Relaxed structures: Nb6CN5

In Nb6CN5, every Nb atom was replaced by V or Ta. Each began in the structure of Nb6CN5, and the atoms and the lattice relaxed within its symmetry.

Nb6CN5 (P2/m), unstable to distortion according to a learned potential, relaxed in r2SCAN (VASP):
{"group": "P2/m", "cell": {"a": 5.415, "b": 3.125, "c": 7.691, "beta": 90.07}, "sites": [["C", "1e", 0.5, 0.5, 0], ["N", "1a", 0, 0, 0], ["N", "2m", 0.3317, 0, 0.3371], ["N", "2n", 0.1646, 0.5, 0.6705], ["Nb", "1c", 0, 0, 0.5], ["Nb", "1h", 0.5, 0.5, 0.5], ["Nb", "2m", 0.3478, 0, 0.8354], ["Nb", "2n", 0.1816, 0.5, 0.1658]]}

V6CN5 (P2/m), unstable to distortion according to a learned potential, relaxed in PBEsol (Quantum ESPRESSO):
{"group": "P2/m", "cell": {"a": 4.994, "b": 2.886, "c": 7.074, "beta": 90.03}, "sites": [["C", "1e", 0.5, 0.5, 0], ["N", "1a", 0, 0, 0], ["N", "2m", 0.3334, 0, 0.3353], ["N", "2n", 0.1657, 0.5, 0.6673], ["V", "1c", 0, 0, 0.5], ["V", "1h", 0.5, 0.5, 0.5], ["V", "2m", 0.3404, 0, 0.8371], ["V", "2n", 0.1764, 0.5, 0.1656]]}

Ta6CN5 (P2/m), unstable to distortion according to a learned potential, relaxed in r2SCAN (VASP):
{"group": "P2/m", "cell": {"a": 5.413, "b": 3.117, "c": 7.681, "beta": 90.13}, "sites": [["C", "1e", 0.5, 0.5, 0], ["N", "1a", 0, 0, 0], ["N", "2m", 0.3289, 0, 0.3385], ["N", "2n", 0.163, 0.5, 0.672], ["Ta", "1c", 0, 0, 0.5], ["Ta", "1h", 0.5, 0.5, 0.5], ["Ta", "2m", 0.3523, 0, 0.8341], ["Ta", "2n", 0.1839, 0.5, 0.1654]]}

Ta6CN5 (P2/m), unstable to distortion according to a learned potential, relaxed in PBEsol (Quantum ESPRESSO):
{"group": "P2/m", "cell": {"a": 5.379, "b": 3.098, "c": 7.608, "beta": 90.04}, "sites": [["C", "1e", 0.5, 0.5, 0], ["N", "1a", 0, 0, 0], ["N", "2m", 0.3324, 0, 0.6641], ["N", "2n", 0.1649, 0.5, 0.3312], ["Ta", "1c", 0, 0, 0.5], ["Ta", "1h", 0.5, 0.5, 0.5], ["Ta", "2m", 0.3435, 0, 0.1645], ["Ta", "2n", 0.1771, 0.5, 0.8344]]}
